Relaxed structures: GaAl7P8

One point defect at a time was put into GaAl7P8: P vacancy (site 2 of 8); Al-on-P antisite (site 3 of 8); Li interstitial. The perfect cell has 48 atoms. Its lattice was held, and the atoms relaxed.

GaAl7P8 (P3m1), relaxed in r2SCAN+D3(BJ)-ATM:
{"group": "P3m1", "cell": {"a": 3.85, "c": 25.328}, "sites": [["Al", "1a", 0, 0, 0.3749], ["Al", "1a", 0, 0, 0.6251], ["Al", "1a", 0, 0, 0.8752], ["Al", "1c", "2/3", "1/3", 0.0001], ["Al", "1c", "2/3", "1/3", 0.2498], ["Al", "1c", "2/3", "1/3", 0.5], ["Al", "1c", "2/3", "1/3", 0.7501], ["Ga", "1a", 0, 0, 0.1253], ["P", "1a", 0, 0, 0.2187], ["P", "1a", 0, 0, 0.4686], ["P", "1a", 0, 0, 0.7187], ["P", "1a", 0, 0, 0.9688], ["P", "1c", "2/3", "1/3", 0.0938], ["P", "1c", "2/3", "1/3", 0.3435], ["P", "1c", "2/3", "1/3", 0.5936], ["P", "1c", "2/3", "1/3", 0.8438]]}

A neutral P vacancy (site 2 of 8) in GaAl7P8 (P3m1), 48-atom cell, spin-polarized, relaxed in r2SCAN:
{"group": "P31m", "cell": {"a": 6.692, "c": 25.408}, "sites": [["Al", "1a", 0, 0, 0.3752], ["Al", "1a", 0, 0, 0.6245], ["Al", "1a", 0, 0, 0.8759], ["Al", "2b", "1/3", "2/3", 0.3721], ["Al", "2b", "1/3", "2/3", 0.6248], ["Al", "2b", "1/3", "2/3", 0.8765], ["Al", "3c", 0, 0.3125, 0.2475], ["Al", "3c", 0, 0.3316, 0.0019], ["Al", "3c", 0, 0.3334, 0.7505], ["Al", "3c", 0, 0.3347, 0.4989], ["Ga", "1a", 0, 0, 0.1333], ["Ga", "2b", "1/3", "2/3", 0.1254], ["P", "1a", 0, 0, 0.4684], ["P", "1a", 0, 0, 0.7186], ["P", "1a", 0, 0, 0.9696], ["P", "2b", "1/3", "2/3", 0.2187], ["P", "2b", "1/3", "2/3", 0.4664], ["P", "2b", "1/3", "2/3", 0.7187], ["P", "2b", "1/3", "2/3", 0.9706], ["P", "3c", 0, 0.3291, 0.3413], ["P", "3c", 0, 0.3304, 0.096], ["P", "3c", 0, 0.3337, 0.8444], ["P", "3c", 0, 0.3339, 0.5928]]}

A neutral P vacancy (site 2 of 8) in GaAl7P8 (P3m1), 48-atom cell, spin-polarized, relaxed in PBEsol:
{"group": "P31m", "cell": {"a": 6.682, "c": 25.35}, "sites": [["Al", "1a", 0, 0, 0.1238], ["Al", "1a", 0, 0, 0.376], ["Al", "1a", 0, 0, 0.6253], ["Al", "2b", "1/3", "2/3", 0.1224], ["Al", "2b", "1/3", "2/3", 0.3755], ["Al", "2b", "1/3", "2/3", 0.63], ["Al", "3c", 0, 0.6643, 0.5021], ["Al", "3c", 0, 0.6664, 0.2493], ["Al", "3c", 0, 0.6702, 0.9966], ["Al", "3c", 0, 0.6913, 0.7547], ["Ga", "1a", 0, 0, 0.8614], ["Ga", "2b", "1/3", "2/3", 0.8739], ["P", "1a", 0, 0, 0.03], ["P", "1a", 0, 0, 0.2814], ["P", "1a", 0, 0, 0.532], ["P", "2b", "1/3", "2/3", 0.0278], ["P", "2b", "1/3", "2/3", 0.2813], ["P", "2b", "1/3", "2/3", 0.5353], ["P", "2b", "1/3", "2/3", 0.781], ["P", "3c", 0, 0.6657, 0.155], ["P", "3c", 0, 0.6658, 0.4078], ["P", "3c", 0, 0.6729, 0.6605], ["P", "3c", 0, 0.6733, 0.9021]]}

A neutral P vacancy (site 2 of 8) in GaAl7P8 (P3m1), 48-atom cell, spin-polarized, relaxed in r2SCAN+D3(BJ)-ATM:
{"group": "P31m", "cell": {"a": 6.669, "c": 25.328}, "sites": [["Al", "1a", 0, 0, 0.3752], ["Al", "1a", 0, 0, 0.6244], ["Al", "1a", 0, 0, 0.8759], ["Al", "2b", "1/3", "2/3", 0.3718], ["Al", "2b", "1/3", "2/3", 0.6248], ["Al", "2b", "1/3", "2/3", 0.8767], ["Al", "3c", 0, 0.3103, 0.2471], ["Al", "3c", 0, 0.3312, 0.0021], ["Al", "3c", 0, 0.3334, 0.7505], ["Al", "3c", 0, 0.3349, 0.4988], ["Ga", "1a", 0, 0, 0.1344], ["Ga", "2b", "1/3", "2/3", 0.1255], ["P", "1a", 0, 0, 0.4684], ["P", "1a", 0, 0, 0.7185], ["P", "1a", 0, 0, 0.9696], ["P", "2b", "1/3", "2/3", 0.2187], ["P", "2b", "1/3", "2/3", 0.4661], ["P", "2b", "1/3", "2/3", 0.7187], ["P", "2b", "1/3", "2/3", 0.9708], ["P", "3c", 0, 0.3287, 0.341], ["P", "3c", 0, 0.3296, 0.0963], ["P", "3c", 0, 0.3338, 0.8445], ["P", "3c", 0, 0.3339, 0.5927]]}

A neutral Al-on-P antisite (site 3 of 8) in GaAl7P8 (P3m1), 48-atom cell, spin-polarized, relaxed in r2SCAN:
{"group": "P31m", "cell": {"a": 6.692, "c": 25.408}, "sites": [["Al", "1a", 0, 0, 0.2419], ["Al", "1a", 0, 0, 0.3392], ["Al", "1a", 0, 0, 0.5007], ["Al", "1a", 0, 0, 0.7511], ["Al", "1a", 0, 0, 0.9993], ["Al", "2b", "1/3", "2/3", 0.2471], ["Al", "2b", "1/3", "2/3", 0.5046], ["Al", "2b", "1/3", "2/3", 0.7508], ["Al", "2b", "1/3", "2/3", 0.9978], ["Al", "3c", 0, 0.6447, 0.3802], ["Al", "3c", 0, 0.6669, 0.8747], ["Al", "3c", 0, 0.6685, 0.6271], ["Ga", "3c", 0, 0.6629, 0.1222], ["P", "1a", 0, 0, 0.0926], ["P", "1a", 0, 0, 0.5945], ["P", "1a", 0, 0, 0.8438], ["P", "2b", "1/3", "2/3", 0.0906], ["P", "2b", "1/3", "2/3", 0.3426], ["P", "2b", "1/3", "2/3", 0.5971], ["P", "2b", "1/3", "2/3", 0.8438], ["P", "3c", 0, 0.6617, 0.4726], ["P", "3c", 0, 0.662, 0.215], ["P", "3c", 0, 0.6673, 0.72], ["P", "3c", 0, 0.6676, 0.9676]]}

A neutral Al-on-P antisite (site 3 of 8) in GaAl7P8 (P3m1), 48-atom cell, spin-polarized, relaxed in PBEsol (doubtful):
{"group": "P31m", "cell": {"a": 6.682, "c": 25.35}, "sites": [["Al", "1a", 0, 0, 0.0004], ["Al", "1a", 0, 0, 0.249], ["Al", "1a", 0, 0, 0.4993], ["Al", "1a", 0, 0, 0.6616], ["Al", "1a", 0, 0, 0.7597], ["Al", "2b", "1/3", "2/3", 0.0022], ["Al", "2b", "1/3", "2/3", 0.2493], ["Al", "2b", "1/3", "2/3", 0.4957], ["Al", "2b", "1/3", "2/3", 0.7519], ["Al", "3c", 0, 0.3314, 0.373], ["Al", "3c", 0, 0.3331, 0.1253], ["Al", "3c", 0, 0.3485, 0.6203], ["Ga", "3c", 0, 0.3375, 0.8777], ["P", "1a", 0, 0, 0.156], ["P", "1a", 0, 0, 0.4055], ["P", "1a", 0, 0, 0.9069], ["P", "2b", "1/3", "2/3", 0.1561], ["P", "2b", "1/3", "2/3", 0.4029], ["P", "2b", "1/3", "2/3", 0.6571], ["P", "2b", "1/3", "2/3", 0.9092], ["P", "3c", 0, 0.3322, 0.0322], ["P", "3c", 0, 0.3327, 0.2799], ["P", "3c", 0, 0.3378, 0.5276], ["P", "3c", 0, 0.339, 0.7849]]}

A neutral Al-on-P antisite (site 3 of 8) in GaAl7P8 (P3m1), 48-atom cell, spin-polarized, relaxed in r2SCAN+D3(BJ)-ATM:
{"group": "P31m", "cell": {"a": 6.669, "c": 25.328}, "sites": [["Al", "1a", 0, 0, 0.2418], ["Al", "1a", 0, 0, 0.3392], ["Al", "1a", 0, 0, 0.5007], ["Al", "1a", 0, 0, 0.7511], ["Al", "1a", 0, 0, 0.9993], ["Al", "2b", "1/3", "2/3", 0.2472], ["Al", "2b", "1/3", "2/3", 0.5046], ["Al", "2b", "1/3", "2/3", 0.7508], ["Al", "2b", "1/3", "2/3", 0.9978], ["Al", "3c", 0, 0.6449, 0.3802], ["Al", "3c", 0, 0.6669, 0.8747], ["Al", "3c", 0, 0.6686, 0.6271], ["Ga", "3c", 0, 0.6629, 0.1222], ["P", "1a", 0, 0, 0.0926], ["P", "1a", 0, 0, 0.5945], ["P", "1a", 0, 0, 0.8439], ["P", "2b", "1/3", "2/3", 0.0906], ["P", "2b", "1/3", "2/3", 0.3425], ["P", "2b", "1/3", "2/3", 0.5972], ["P", "2b", "1/3", "2/3", 0.8438], ["P", "3c", 0, 0.6617, 0.4726], ["P", "3c", 0, 0.662, 0.215], ["P", "3c", 0, 0.6673, 0.72], ["P", "3c", 0, 0.6676, 0.9676]]}

A neutral Li interstitial in GaAl7P8 (P3m1), 48-atom cell, relaxed in r2SCAN:
{"group": "P31m", "cell": {"a": 6.692, "c": 25.408}, "sites": [["Al", "3c", 0, 0.3333, 0.3737], ["Al", "3c", 0, 0.3333, 0.6235], ["Al", "3c", 0, 0.3337, 0.8735], ["Al", "3c", 0, 0.6649, 0.2497], ["Al", "3c", 0, 0.6666, 0.4986], ["Al", "3c", 0, 0.6668, 0.7485], ["Al", "3c", 0, 0.6692, 0.9979], ["Ga", "3c", 0, 0.3509, 0.1218], ["Li", "1a", 0, 0, 0.1693], ["P", "3c", 0, 0.3331, 0.2172], ["P", "3c", 0, 0.3333, 0.4673], ["P", "3c", 0, 0.3334, 0.7171], ["P", "3c", 0, 0.3349, 0.9673], ["P", "3c", 0, 0.6665, 0.3424], ["P", "3c", 0, "2/3", 0.5922], ["P", "3c", 0, 0.6669, 0.8422], ["P", "3c", 0, 0.6778, 0.0918]]}

A neutral Li interstitial in GaAl7P8 (P3m1), 48-atom cell, relaxed in PBEsol:
{"group": "P31m", "cell": {"a": 6.682, "c": 25.35}, "sites": [["Al", "3c", 0, 0.3308, 0.0021], ["Al", "3c", 0, 0.3332, 0.2515], ["Al", "3c", 0, 0.3334, 0.5014], ["Al", "3c", 0, 0.3346, 0.7504], ["Al", "3c", 0, 0.6662, 0.1264], ["Al", "3c", 0, 0.6666, 0.3765], ["Al", "3c", 0, 0.6666, 0.6264], ["Ga", "3c", 0, 0.6478, 0.8781], ["Li", "1a", 0, 0, 0.8313], ["P", "3c", 0, 0.3208, 0.908], ["P", "3c", 0, 0.333, 0.1577], ["P", "3c", 0, 0.3333, 0.4078], ["P", "3c", 0, 0.3334, 0.6576], ["P", "3c", 0, 0.6649, 0.0325], ["P", "3c", 0, 0.6665, 0.783], ["P", "3c", 0, 0.6666, 0.2828], ["P", "3c", 0, 0.6667, 0.5327]]}

A neutral Li interstitial in GaAl7P8 (P3m1), 48-atom cell, relaxed in r2SCAN+D3(BJ)-ATM:
{"group": "P31m", "cell": {"a": 6.669, "c": 25.328}, "sites": [["Al", "3c", 0, 0.3333, 0.3737], ["Al", "3c", 0, 0.3333, 0.6235], ["Al", "3c", 0, 0.3337, 0.8736], ["Al", "3c", 0, 0.665, 0.2497], ["Al", "3c", 0, 0.6666, 0.4986], ["Al", "3c", 0, 0.6668, 0.7485], ["Al", "3c", 0, 0.6691, 0.9979], ["Ga", "3c", 0, 0.3512, 0.1219], ["Li", "1a", 0, 0, 0.1692], ["P", "3c", 0, 0.3332, 0.2171], ["P", "3c", 0, 0.3333, 0.4672], ["P", "3c", 0, 0.3334, 0.7172], ["P", "3c", 0, 0.3349, 0.9674], ["P", "3c", 0, 0.6666, 0.3424], ["P", "3c", 0, 0.6667, 0.5922], ["P", "3c", 0, 0.667, 0.8423], ["P", "3c", 0, 0.678, 0.0918]]}
